Monoclinic GaNbTe4 from first principles

GaNbTe4 was derived from AlNbS4 (P2/m; itself made from PtSe2 by substitution) by replacing Al by Ga, then replacing S by Te.

Structure relaxed by PBE+D3(BJ) in the program VASP.

Computing times, on virtual CPUs of a shared server
Method | k-points | One run
PBE+D3(BJ) (VASP) | 6×10×5 | 5.1 min on 1 CPU
rSCAN (VASP) | 6×10×5 | 4.4 min on 2 CPUs
One run is the wall time to compute the 6-atom cell from scratch, at fixed geometry with those k-points, plus any analysis of its bands, orbitals and charges, which differs between methods.

The density of states is a broadened average over interpolated bands, and can be 20% or more from the value at the Fermi level itself.

{"space_group": "P2/m (No. 10)", "abc_angstrom": [6.231, 3.602, 7.187], "angles": [90, 93.41, 90], "sites": [["Ga", "1f", 0, 0.5, 0.5], ["Te", "2n", 0.7221, 0.5, 0.1567], ["Te", "2m", 0.2649, 0, 0.3254], ["Nb", "1a", 0, 0, 0]]}

Property | PBE+D3(BJ)
Formation energy (eV/atom) | −0.214
Volume per atom (Å³) | 26.84
Density of states at E_F (states/eV per atom) | 0.54

It has no band gap in PBE+D3(BJ), and the states at the Fermi level are mainly Te p and Nb d.